Relaxed structures: VPt2

The outermost plane of Pt on both faces of a (001) film of VPt2 was replaced by Ni or Ag. The film has 9 atoms in its cell. They relaxed, at the in-plane lattice that an earlier step gave it.

A (001) film of VPt2, about 13 Å thick, relaxed in PBE (GPAW):
9
Lattice="2.7426 0 0 0 3.8191 0 0 0 24.1349" pbc="T T F"
Pt 0 0 6.521
V 1.371 1.91 7.891
Pt 0 0 9.232
Pt 1.371 1.91 10.721
V 0 0 12.067
Pt 1.371 1.91 13.414
Pt 0 0 14.903
V 1.371 1.91 16.244
Pt 0 0 17.613

A (001) film of VPt2, about 13 Å thick, relaxed in vdW-DF (SIESTA):
9
Lattice="2.7426 0 0 0 3.8191 0 0 0 24.1349" pbc="T T F"
Pt 0 0 6.368
V 1.371 1.91 7.779
Pt 0 0 9.141
Pt 1.371 1.91 10.702
V 0 0 12.067
Pt 1.371 1.91 13.433
Pt 0 0 14.994
V 1.371 1.91 16.356
Pt 0 0 17.767

A (001) film of VPt2, about 13 Å thick, with Ni for the outermost Pt, spin-polarized, relaxed in PBE (GPAW):
9
Lattice="2.7426 0 0 0 3.8191 0 0 0 24.0736" pbc="T T F"
Ni 0 0 6.635
V 1.371 1.91 7.871
Pt 0 0 9.157
Pt 1.371 1.91 10.686
V 0 0 12.037
Pt 1.371 1.91 13.388
Pt 0 0 14.917
V 1.371 1.91 16.203
Ni 0 0 17.438

A (001) film of VPt2, about 13 Å thick, with Ni for the outermost Pt, spin-polarized, relaxed in vdW-DF (SIESTA):
9
Lattice="2.7426 0 0 0 3.8191 0 0 0 24.0736" pbc="T T F"
Ni 0 0 6.485
V 1.371 1.91 7.752
Pt 0 0 9.052
Pt 1.371 1.91 10.663
V 0 0 12.037
Pt 1.371 1.91 13.411
Pt 0 0 15.022
V 1.371 1.91 16.322
Ni 0 0 17.589
